Tetragonal Sc4Ga2N from first principles

Sc4Ga2N was built from Y4Ga2N (I4/mmm) by replacing Y by Sc.

We optimised the atoms and lattice with plane-wave PBEsol in our DFT code, keeping the symmetry. For comparison we relaxed it with the hybrid HSE06 (our DFT code), the machine-learned potential PET-MAD-S 1.6 and r2SCAN (our DFT code).

Computing times, on virtual CPUs of a shared AMD EPYC server
Method | k-points | One run
PBEsol (our DFT code) | 8×8×8 | 30 s on 1 CPU
r2SCAN (our DFT code) | 8×8×8 | 48 s on 1 CPU
HSE06 (our DFT code) | 7×7×7 | 32 s on 6 CPUs
PET-MAD-S 1.6 | n/a | under 1 s on 1 CPU
One run is the wall time to compute the 7-atom cell from scratch, at fixed geometry with those k-points, plus any analysis of its bands, orbitals and charges, which differs between methods.

HSE06 tends to make a metal's bands too wide and its moments too large, so a GGA is often nearer to measurement. The density of states is a broadened average over interpolated bands, and can be 20% or more from the value at the Fermi level itself.

Tetragonal, I4/mmm (No. 139), with a = 4.260 Å, c = 14.019 Å
N 2a (0, 0, 0)
Ga 4e (0, 0, 0.3645)
Sc 4c (0, 1/2, 0), 4e (0, 0, 0.1651)

At 0 K, PBEsol finds an imaginary vibration in a supercell of 189 atoms, which may only come from too few k-points, though PBEsol in the program Quantum ESPRESSO finds no imaginary vibration at the zone centre.

Formation energy (eV/atom): PBEsol gives −0.955, HSE06 gives −0.990, PET-MAD-S 1.6 gives −1.022, r2SCAN gives −1.028
Volume per atom (Å³): PBEsol gives 18.17, HSE06 gives 18.72, PET-MAD-S 1.6 gives 18.91, r2SCAN gives 18.65
Bulk modulus (GPa): PBEsol gives 93, PET-MAD-S 1.6 gives 82
Density of states at E_F (states/eV per atom): PBEsol gives 0.60, HSE06 gives 0.38, r2SCAN gives 0.52
Shear modulus (GPa): PBEsol gives 35, PET-MAD-S 1.6 gives 50
Highest phonon at Γ (cm⁻¹): PBEsol gives 566, HSE06 gives 546, PET-MAD-S 1.6 gives 521

It has no band gap in PBEsol, and the states at the Fermi level are mainly Sc d and Ga p. It has none in HSE06 either.